SnSi4Ge5 (Cm)

The starting structure is that of SiGe (F-43m), with 1/5 of the Si replaced by Sn in one ordered arrangement.

PBEsol: plane-wave DFT (GPAW), gave the structure
HSE06: hybrid DFT (VASP), at the PBEsol geometry
PET-OMAD-S: machine-learned potential, relaxed for itself
r2SCAN: meta-GGA DFT (VASP), at the PBEsol geometry

Computing times, on virtual CPUs of a shared server
Method | k-points | One run
PBEsol (GPAW) | 6×6×6 | 2.5 min on 6 CPUs
r2SCAN (VASP) | 6×6×6 | not given
HSE06 (VASP) | 3×3×3 | not given
PET-OMAD-S | n/a | under 1 s on 1 CPU
One run is the wall time to compute the 10-atom cell from scratch, at fixed geometry with those k-points, plus any analysis of its bands, orbitals and charges, which differs between methods.

The HSE06 k-mesh misses a band edge, which was reached by a step of 0.16 eV along the PBEsol bands. In r2SCAN, the conduction edge lies off the points of symmetry and was only roughly located, which at times puts the electron mass 10% or more off.

The crystal is monoclinic (Cm). Its primitive cell in POSCAR format:
SnSi4Ge5
1.0
0 -4.0049 0
-3.2583 2.0025 -5.7725
6.5419 2.0025 -5.7725
Si Ge Sn
4 5 1
Direct
0.9958 0.0027 0.9889
0.203 0.5949 0.811
0.7965 0.3964 0.1966
0.4039 0.2046 0.6033
0.9869 0.7468 0.227
0.6041 0.538 0.6703
0.1974 0.3408 0.054
0.8146 0.1758 0.4534
0.397 0.9489 0.8452
0.6008 0.8011 0.4004

Si has 4 Ge at 2.39 to 2.43 Å; Sn has 4 Ge at 2.58 to 2.62 Å.

Property | Method and value
Band gap (eV) | PBEsol gives 0.24, HSE06 gives 0.94, r2SCAN gives 0.53
Formation energy (eV/atom) | PBEsol gives 0.045, PET-OMAD-S gives 0.035
Volume per atom (Å³) | PBEsol gives 22.66, PET-OMAD-S gives 22.46
Bulk modulus (GPa) | PET-OMAD-S gives 70
Harmonic-mean electron mass (m_e) | r2SCAN gives 0.249
Harmonic-mean hole mass (m_e) | r2SCAN gives 0.14

At 0 K, PET-OMAD-S finds no imaginary vibration in a supercell of 40 atoms. In PBEsol it is unstable against its elements.